Crystal record: K3CaNi2F9 (P4/mmm)

The starting structure is that of K3MgCu2F9 (P4/mmm), with Cu replaced by Ni, and Mg replaced by Ca.

Method
VASP relaxed the atoms and the lattice in PBE+U, with PBE PAW potentials (F, K_sv, Ca_pv, Ni_pv), a 520 eV cutoff, Gaussian smearing of 0.05 eV, U = 6.2 eV on Ni d and 5×5×2 k-points along the computed cell's own vectors. r2SCAN was run once at that geometry, with no U, from the same starting spins. The spins are collinear and spin–orbit coupling is left out, so no moment has an orbital part. An atom's moment is the part within a sphere round it, so the atoms' moments needn't add up to the cell's. In a test, such moments on V to Ni lay typically 0.2 to 0.4 μB from measured ordered moments. In a test, a search of spin orders like the one below ended with antiparallel spins for three in four known antiferromagnets, and with parallel ones for seven in eight ferromagnets.

Computing times, on virtual CPUs of a shared Intel Xeon server
Method | k-points | Work | Runs | Total CPU time
PBE+U (VASP) | 5×5×2 | 1 cell of 15 atoms, relaxed | 5 | 56 min
r2SCAN (VASP) | 5×5×2 | 1 cell of 15 atoms, fixed geometry | 1 | 48 min
A total includes any relaxation, mostly from another method's geometry, and further runs for band edges, spin states, other properties or references, whose cells and meshes can differ.

The PBE+U formation energy is against the pure elements, each relaxed by the same method but with no U on Ni. It includes the fitted corrections of Wang et al. (2021) that the Materials Project uses: −0.462 eV for each F and −2.541 eV for each Ni. In a test on known compounds, such values lay typically 0.05 eV per atom from measured enthalpies, and over 0.18 in one case of ten. It doesn't show whether the crystal is stable against other compounds.

Results
Net spin moment of the 15-atom cell: PBE+U gives 0.00 μB, r2SCAN gives 0.00 μB
Formation energy: PBE+U gives −3.002 eV/atom
Volume: PBE+U gives 14.96 Å³ per atom

In PBE+U the state given has antiparallel spins that cancel, and a gap at the computed k-points. Its spins started with sizes of 3 μB on Ni. The crystal was first relaxed from a start with parallel spins, and one other pattern of signs was then tried at that geometry. That lay 7 meV per atom of Ni below the first state, so it was relaxed in its turn and is the one given. The first had parallel spins, with a net moment of 4.00 μB for this cell. So small a difference leaves the true order open. The relaxation kept the symmetry of the atoms and their starting spins. Any distortions of under 0.02 Å were then averaged out.

Structure
The crystal is tetragonal (P4/mmm). Its 15-atom cell in JSON:
{"lattice_angstrom": [[4.2364, 0.0, 0.0], [0.0, 4.2364, 0.0], [0.0, 0.0, 12.5043]], "species": ["F", "F", "F", "F", "F", "F", "F", "F", "F", "K", "K", "K", "Ca", "Ni", "Ni"], "fractional": [[0.5, 0.0, 0.0], [0.5, 0.0, 0.3405], [0.5, 0.0, 0.6595], [0.5, 0.5, 0.8171], [0.5, 0.5, 0.1829], [0.5, 0.5, 0.5], [0.0, 0.5, 0.0], [0.0, 0.5, 0.3405], [0.0, 0.5, 0.6595], [0.0, 0.0, 0.8168], [0.0, 0.0, 0.1832], [0.0, 0.0, 0.5], [0.5, 0.5, 0.0], [0.5, 0.5, 0.3406], [0.5, 0.5, 0.6594]]}

Spin moments in μB, in the same order of atoms:
PBE+U: 0.00 0.04 −0.04 −0.02 0.02 0.00 0.00 0.04 −0.04 0.00 0.00 0.00 0.00 1.85 −1.85
r2SCAN: 0.00 0.06 −0.06 −0.04 0.04 0.00 0.00 0.06 −0.06 0.00 0.00 0.00 0.00 1.78 −1.78